Relaxed structures: Ta2NbCN2

In Ta2NbCN2, every Nb atom was replaced by Ti or Zr. Each began in the structure of Ta2NbCN2, and the atoms and the lattice relaxed within its symmetry.

Ta2NbCN2 (Cm), relaxed in PBE (Quantum ESPRESSO):
{"group": "Cm", "cell": {"a": 10.512, "b": 5.875, "c": 5.298, "beta": 120.23}, "sites": [["C", "2a", 0.1968, 0, 0.397], ["C", "2a", 0.3021, 0.5, 0.0006], ["N", "2a", 0.0011, 0.5, 0.6101], ["N", "2a", 0.0015, 0, 0.6184], ["N", "2a", 0.1911, 0.5, 0.3904], ["N", "2a", 0.3066, 0, 0.0018], ["Nb", "4b", 0.3328, 0.25, 0.3351], ["Ta", "2a", 0.4997, 0, 0.9951], ["Ta", "2a", 0.4999, 0.5, 0.0016], ["Ta", "4b", 0.1668, 0.2501, 0.6691]]}

Ta2ZrCN2 (Cm), held on the lattice of Ta2NbCN2, relaxed in PBE (Quantum ESPRESSO):
{"group": "Cm", "cell": {"a": 10.512, "b": 5.875, "c": 5.298, "beta": 120.23}, "sites": [["C", "2a", 0.1934, 0, 0.4047], ["C", "2a", 0.3016, 0.5, 0.9895], ["N", "2a", 0.0053, 0.5, 0.6124], ["N", "2a", 0.0062, 0, 0.6255], ["N", "2a", 0.187, 0.5, 0.3915], ["N", "2a", 0.3047, 0, 0.9937], ["Ta", "2a", 0.0009, 0, 0.0013], ["Ta", "2a", 0.4992, 0, 0.9932], ["Ta", "4b", 0.1666, 0.2498, 0.6697], ["Zr", "4b", 0.3332, 0.2504, 0.336]]}
